Magnetic moments of CoTiO3 (R-3)

The starting structure is Materials Project mp-19424.

Method
VASP relaxed the atoms and the lattice in PBE+U, with PBE PAW potentials (O, Ti_pv, Co), a 520 eV cutoff, Gaussian smearing of 0.05 eV, U = 3.32 eV on Co d and 5×5×5 k-points along the computed cell's own vectors. r2SCAN was run once at that geometry, with no U, from the same starting spins. The spins are collinear and spin–orbit coupling is left out, so no moment has an orbital part. An atom's moment is the part within a sphere round it, so the atoms' moments needn't add up to the cell's. In a test, such moments on V to Ni lay typically 0.2 to 0.4 μB from measured ordered moments. In a test, a search of spin orders like the one below ended with antiparallel spins for three in four known antiferromagnets, and with parallel ones for seven in eight ferromagnets.

Computing times, on virtual CPUs of a shared server
Method | k-points | Work | Runs | Total CPU time
PBE+U (VASP) | 5×5×5 | 1 cell of 20 atoms, relaxed | 7 | 80 min
r2SCAN (VASP) | 5×5×5 | 1 cell of 20 atoms, fixed geometry | 1 | 37 min
A total includes any relaxation, mostly from another method's geometry, and further runs for band edges, spin states, other properties or references, whose cells and meshes can differ.

The PBE+U formation energy is against the pure elements, each relaxed by the same method but with no U on Co. It includes the fitted corrections of Wang et al. (2021) that the Materials Project uses: −0.687 eV for each O and −1.638 eV for each Co. In a test on known compounds, such values lay typically 0.05 eV per atom from measured enthalpies, and over 0.18 in one case of ten. It doesn't show whether the crystal is stable against other compounds.

Structure
The crystal is trigonal (R-3). Its 20-atom cell in extended XYZ format, in Å:
20
Lattice="-5.1044 0 0 -2.5522 4.4205 0 0 -2.947 -9.3476" pbc="T T T"
O -5.812 1.397 -3.452
O -3.541 -0.085 -3.452
O -3.408 3.109 -3.452
O -4.396 1.55 -1.221
O -6.668 3.032 -1.221
O -1.697 -0.162 -1.221
O -3.26 -0.077 -8.126
O -0.989 -1.559 -8.126
O -5.96 1.636 -8.126
O -1.844 0.077 -5.895
O -4.116 1.559 -5.895
O -4.249 -1.636 -5.895
Ti -2.552 1.474 -7.324
Ti -2.552 -1.474 -6.697
Ti -5.104 2.947 -2.65
Ti -5.104 0 -2.024
Co -2.552 1.474 -4.366
Co -2.552 1.474 -0.308
Co -5.104 0 -9.039
Co -5.104 0 -4.982

Spin moments in μB, in the same order of atoms:
PBE+U: 0.04 0.04 0.04 −0.04 −0.04 −0.04 −0.04 −0.04 −0.04 0.04 0.04 0.04 −0.06 0.06 0.06 −0.06 2.71 −2.71 −2.71 2.71
r2SCAN: 0.06 0.06 0.06 −0.06 −0.06 −0.06 −0.06 −0.06 −0.06 0.06 0.06 0.06 −0.07 0.07 0.07 −0.07 2.67 −2.67 −2.67 2.67

Results
Net spin moment of the 20-atom cell: PBE+U gives 0.00 μB, r2SCAN gives 0.00 μB
Formation energy: PBE+U gives −2.635 eV/atom
Volume: PBE+U gives 10.55 Å³ per atom

In PBE+U the state given has antiparallel spins that cancel, and a gap at the computed k-points. Its spins started with sizes of 4 μB on Co. The cell was doubled to hold this order. The crystal was first relaxed from a start with parallel spins, and two other patterns of signs were then tried at that geometry. The lower lay 4 meV per atom of Co below the first state, so it was relaxed in its turn and is the one given. The first had parallel spins, with a net moment of 12.00 μB for this cell. So small a difference leaves the true order open. The relaxation kept the symmetry of the atoms and their starting spins. Any distortions of under 0.02 Å were then averaged out.

Experiment
The measured lattice constant a is 5.06383 Å at 150 K (Elliot et al., 2021; the middle of 4 reports), while PBE+U gives 5.104 Å. The measured lattice constant c is 13.9076 Å at 150 K (Elliot et al., 2021; the middle of 4 reports), while PBE+U gives 14.021 Å. The measured ordered moment of Co is 3.08 μB at 2 K (Elliot et al., 2021; it includes the orbital moment), while PBE+U gives 2.71 μB. The measured formation enthalpy is −2.503 eV/atom at 298 K (quoted by Friedrich et al., 2018; it is an enthalpy at finite temperature), while PBE+U gives −2.635 eV/atom.